Computed properties of V2Cr2Mo (Amm2)

V2Cr2Mo was built from V2Cr3 (I4/mmm) by replacing 33.3% of the Cr by Mo in an ordered pattern.

How was it computed?
r2SCAN: meta-GGA DFT (our DFT code), gave the structure
PBEsol: plane-wave DFT (our DFT code), relaxed for itself
RPA@r2SCAN: random-phase approximation (VASP), at the r2SCAN geometry

Computing times, on virtual CPUs of a shared AMD EPYC server
Method | k-points | One run
r2SCAN (our DFT code) | 8×8×8 | 3 min on 1 CPU
PBEsol (our DFT code) | 8×8×8 | 1.6 min on 1 CPU
r2SCAN+rVV10 (our DFT code) | 8×8×8 | 2.2 min on 1 CPU
RPA@r2SCAN (VASP) | n/a | not given
One run is the wall time to compute the 10-atom cell from scratch, at fixed geometry with those k-points, plus any analysis of its bands, orbitals and charges, which differs between methods. The RPA's time for a cell covers about twenty starts of its program, on the primitive cell and several k-meshes, which count as one run.

The properties listed below are for a state with no moment on Cr. The RPA's numerical error is about 5 meV per atom in a crystal with a clear gap and 15 in one without, or at times three times that, so it doesn't resolve smaller differences. Its formation energies count from magnetic elements whose own energies can be 0.1 to 0.2 eV per atom off. The density of states is a broadened average over interpolated bands, and can be 20% or more from the value at the Fermi level itself.

Where are the atoms?
The crystal is orthorhombic, Amm2 (No. 38), with a = 4.180 Å, b = 4.167 Å, c = 14.789 Å. Its sites are V 2a (0, 0, 0.3977), 2b (1/2, 0, 0.8994), 2b (1/2, 0, 0.0993), 2a (0, 0, 0.5996); Mo 2a (0, 0, 0.9997), 2b (1/2, 0, 0.7028); Cr 2b (1/2, 0, 0.4990), 2a (0, 0, 0.2051), 2b (1/2, 0, 0.2995), 2a (0, 0, 0.7979).

What does the calculation predict?
Method | Formation energy (eV/atom) | Volume per atom (Å³) | Bulk modulus (GPa) | Density of states within 0.4 eV of E_F (states/eV per atom)
r2SCAN | 0.034 | 12.88 | n/a | 0.73
PBEsol | −0.071 | 12.63 | 246 | 0.73
RPA@r2SCAN | −0.070 | n/a | n/a | n/a

It has no band gap in r2SCAN, and the states at the Fermi level are mainly Cr d and V d.

What is known of its stability?
At 0 K, r2SCAN finds no imaginary vibration at the zone centre. In r2SCAN it is unstable against its elements. In RPA@r2SCAN (VASP), at the r2SCAN geometry, this crystal's energy of mixing from V2Cr3 and V2Mo3 in the I4/mmm structure is 11.4 meV/atom.